Relaxed structures: PdCu

In PdCu, one Pd atom in 16 was replaced by Nb, Ta or Ir. All runs used one cell of 32 atoms, in which the atoms and the lattice relaxed.

Nb substituting for Pd in PdCu (Pm-3m), 1 in 16, relaxed in r2SCAN:
{"group": "Fm-3m", "cell": {"a": 11.939}, "sites": [["Cu", "32f", 0.1243, 0.1243, 0.3757], ["Cu", "32f", 0.1269, 0.1269, 0.1269], ["Nb", "4a", 0, 0, 0], ["Pd", "4b", 0, 0, 0.5], ["Pd", "8c", 0.25, 0.25, 0.25], ["Pd", "24d", 0, 0.25, 0.25], ["Pd", "24e", 0, 0, 0.2451]]}

Nb substituting for Pd in PdCu (Pm-3m), 1 in 16, relaxed in PBEsol:
{"group": "Fm-3m", "cell": {"a": 11.868}, "sites": [["Cu", "32f", 0.1243, 0.1243, 0.3757], ["Cu", "32f", 0.1268, 0.1268, 0.1268], ["Nb", "4a", 0, 0, 0], ["Pd", "4b", 0, 0, 0.5], ["Pd", "8c", 0.25, 0.25, 0.25], ["Pd", "24d", 0, 0.25, 0.25], ["Pd", "24e", 0, 0, 0.2455]]}

Nb substituting for Pd in PdCu (Pm-3m), 1 in 16, relaxed in r2SCAN+D3(BJ):
{"group": "Fm-3m", "cell": {"a": 11.858}, "sites": [["Cu", "32f", 0.1243, 0.1243, 0.3757], ["Cu", "32f", 0.1268, 0.1268, 0.1268], ["Nb", "4a", 0, 0, 0], ["Pd", "4b", 0, 0, 0.5], ["Pd", "8c", 0.25, 0.25, 0.25], ["Pd", "24d", 0, 0.25, 0.25], ["Pd", "24e", 0, 0, 0.2455]]}

Ta substituting for Pd in PdCu (Pm-3m), 1 in 16, relaxed in r2SCAN:
{"group": "Fm-3m", "cell": {"a": 11.934}, "sites": [["Cu", "32f", 0.1242, 0.1242, 0.3758], ["Cu", "32f", 0.1268, 0.1268, 0.1268], ["Pd", "4b", 0, 0, 0.5], ["Pd", "8c", 0.25, 0.25, 0.25], ["Pd", "24d", 0, 0.25, 0.25], ["Pd", "24e", 0, 0, 0.2442], ["Ta", "4a", 0, 0, 0]]}

Ta substituting for Pd in PdCu (Pm-3m), 1 in 16, relaxed in PBEsol:
{"group": "Fm-3m", "cell": {"a": 11.865}, "sites": [["Cu", "32f", 0.1242, 0.1242, 0.3758], ["Cu", "32f", 0.1268, 0.1268, 0.1268], ["Pd", "4b", 0, 0, 0.5], ["Pd", "8c", 0.25, 0.25, 0.25], ["Pd", "24d", 0, 0.25, 0.25], ["Pd", "24e", 0, 0, 0.2447], ["Ta", "4a", 0, 0, 0]]}

Ta substituting for Pd in PdCu (Pm-3m), 1 in 16, relaxed in r2SCAN+D3(BJ):
{"group": "Fm-3m", "cell": {"a": 11.855}, "sites": [["Cu", "32f", 0.1242, 0.1242, 0.3758], ["Cu", "32f", 0.1268, 0.1268, 0.1268], ["Pd", "4b", 0, 0, 0.5], ["Pd", "8c", 0.25, 0.25, 0.25], ["Pd", "24d", 0, 0.25, 0.25], ["Pd", "24e", 0, 0, 0.2447], ["Ta", "4a", 0, 0, 0]]}

Ir substituting for Pd in PdCu (Pm-3m), 1 in 16, relaxed in r2SCAN:
{"group": "Fm-3m", "cell": {"a": 11.911}, "sites": [["Cu", "32f", 0.1243, 0.1243, 0.1243], ["Cu", "32f", 0.1247, 0.1247, 0.3753], ["Ir", "4a", 0, 0, 0], ["Pd", "4b", 0, 0, 0.5], ["Pd", "8c", 0.25, 0.25, 0.25], ["Pd", "24d", 0, 0.25, 0.25], ["Pd", "24e", 0, 0, 0.2494]]}

Ir substituting for Pd in PdCu (Pm-3m), 1 in 16, relaxed in PBEsol:
{"group": "Fm-3m", "cell": {"a": 11.841}, "sites": [["Cu", "32f", 0.1246, 0.1246, 0.1246], ["Cu", "32f", 0.1247, 0.1247, 0.3753], ["Ir", "4a", 0, 0, 0], ["Pd", "4b", 0, 0, 0.5], ["Pd", "8c", 0.25, 0.25, 0.25], ["Pd", "24d", 0, 0.25, 0.25], ["Pd", "24e", 0, 0, 0.2492]]}

Ir substituting for Pd in PdCu (Pm-3m), 1 in 16, relaxed in r2SCAN+D3(BJ):
{"group": "Fm-3m", "cell": {"a": 11.831}, "sites": [["Cu", "32f", 0.1245, 0.1245, 0.1245], ["Cu", "32f", 0.1247, 0.1247, 0.3753], ["Ir", "4a", 0, 0, 0], ["Pd", "4b", 0, 0, 0.5], ["Pd", "8c", 0.25, 0.25, 0.25], ["Pd", "24d", 0, 0.25, 0.25], ["Pd", "24e", 0, 0, 0.2494]]}
